Relaxed structures: MgSnTe2

In MgSnTe2, every Mg atom was replaced by Ni, Cu or Cd. Each began in the structure of MgSnTe2, and the atoms and the lattice relaxed within its symmetry.

MgSnTe2 (R-3m), relaxed in r2SCAN (our DFT code):
{"group": "R-3m", "cell": {"a": 4.375, "c": 21.446}, "sites": [["Mg", "3a", 0, 0, 0], ["Sn", "3b", 0, 0, 0.5], ["Te", "6c", 0, 0, 0.257]]}

MgSnTe2 (R-3m), relaxed in rSCAN (GPAW):
{"group": "R-3m", "cell": {"a": 4.377, "c": 21.453}, "sites": [["Mg", "3a", 0, 0, 0], ["Sn", "3b", 0, 0, 0.5], ["Te", "6c", 0, 0, 0.257]]}

MgSnTe2 (R-3m), relaxed in WC (SIESTA):
{"group": "R-3m", "cell": {"a": 4.364, "c": 21.247}, "sites": [["Mg", "3a", 0, 0, 0], ["Sn", "3b", 0, 0, 0.5], ["Te", "6c", 0, 0, 0.2567]]}

NiSnTe2 (R-3m), relaxed in r2SCAN (our DFT code):
{"group": "R-3m", "cell": {"a": 4.019, "c": 20.603}, "sites": [["Ni", "3a", 0, 0, 0], ["Sn", "3b", 0, 0, 0.5], ["Te", "6c", 0, 0, 0.267]]}

NiSnTe2 (R-3m), relaxed in PBEsol (our DFT code):
{"group": "R-3m", "cell": {"a": 3.939, "c": 20.691}, "sites": [["Ni", "3a", 0, 0, 0], ["Sn", "3b", 0, 0, 0.5], ["Te", "6c", 0, 0, 0.269]]}

NiSnTe2 (R-3m), relaxed in rSCAN (GPAW):
{"group": "R-3m", "cell": {"a": 4.012, "c": 20.615}, "sites": [["Ni", "3a", 0, 0, 0], ["Sn", "3b", 0, 0, 0.5], ["Te", "6c", 0, 0, 0.2674]]}

NiSnTe2 (R-3m), relaxed in WC (SIESTA):
{"group": "R-3m", "cell": {"a": 3.971, "c": 20.89}, "sites": [["Ni", "3a", 0, 0, 0], ["Sn", "3b", 0, 0, 0.5], ["Te", "6c", 0, 0, 0.2688]]}

CuSnTe2 (R-3m), relaxed in PBEsol (our DFT code):
{"group": "R-3m", "cell": {"a": 4.096, "c": 20.146}, "sites": [["Cu", "3a", 0, 0, 0], ["Sn", "3b", 0, 0, 0.5], ["Te", "6c", 0, 0, 0.2626]]}

CuSnTe2 (R-3m), relaxed in rSCAN (GPAW):
{"group": "R-3m", "cell": {"a": 4.159, "c": 20.284}, "sites": [["Cu", "3a", 0, 0, 0], ["Sn", "3b", 0, 0, 0.5], ["Te", "6c", 0, 0, 0.2606]]}

CuSnTe2 (R-3m), relaxed in WC (SIESTA):
{"group": "R-3m", "cell": {"a": 4.14, "c": 20.234}, "sites": [["Cu", "3a", 0, 0, 0], ["Sn", "3b", 0, 0, 0.5], ["Te", "6c", 0, 0, 0.2623]]}

CdSnTe2 (R-3m), relaxed in r2SCAN (our DFT code):
{"group": "R-3m", "cell": {"a": 4.42, "c": 21.378}, "sites": [["Cd", "3a", 0, 0, 0], ["Sn", "3b", 0, 0, 0.5], ["Te", "6c", 0, 0, 0.2541]]}

CdSnTe2 (R-3m), relaxed in rSCAN (GPAW):
{"group": "R-3m", "cell": {"a": 4.417, "c": 21.384}, "sites": [["Cd", "3a", 0, 0, 0], ["Sn", "3b", 0, 0, 0.5], ["Te", "6c", 0, 0, 0.2542]]}

CdSnTe2 (R-3m), relaxed in WC (SIESTA):
{"group": "R-3m", "cell": {"a": 4.386, "c": 21.1}, "sites": [["Cd", "3a", 0, 0, 0], ["Sn", "3b", 0, 0, 0.5], ["Te", "6c", 0, 0, 0.2547]]}

CdSnTe2 (R-3m), held on the lattice of MgSnTe2, relaxed in r2SCAN (our DFT code):
{"group": "R-3m", "cell": {"a": 4.375, "c": 21.443}, "sites": [["Cd", "3a", 0, 0, 0], ["Sn", "3b", 0, 0, 0.5], ["Te", "6c", 0, 0, 0.2541]]}

CdSnTe2 (R-3m), held on the lattice of MgSnTe2, relaxed in PBEsol (our DFT code):
{"group": "R-3m", "cell": {"a": 4.339, "c": 21.125}, "sites": [["Cd", "3a", 0, 0, 0], ["Sn", "3b", 0, 0, 0.5], ["Te", "6c", 0, 0, 0.2543]]}

CdSnTe2 (R-3m), held on the lattice of MgSnTe2, relaxed in rSCAN (GPAW):
{"group": "R-3m", "cell": {"a": 4.377, "c": 21.453}, "sites": [["Cd", "3a", 0, 0, 0], ["Sn", "3b", 0, 0, 0.5], ["Te", "6c", 0, 0, 0.2541]]}

CdSnTe2 (R-3m), held on the lattice of MgSnTe2, relaxed in WC (SIESTA):
{"group": "R-3m", "cell": {"a": 4.364, "c": 21.249}, "sites": [["Cd", "3a", 0, 0, 0], ["Sn", "3b", 0, 0, 0.5], ["Te", "6c", 0, 0, 0.2547]]}
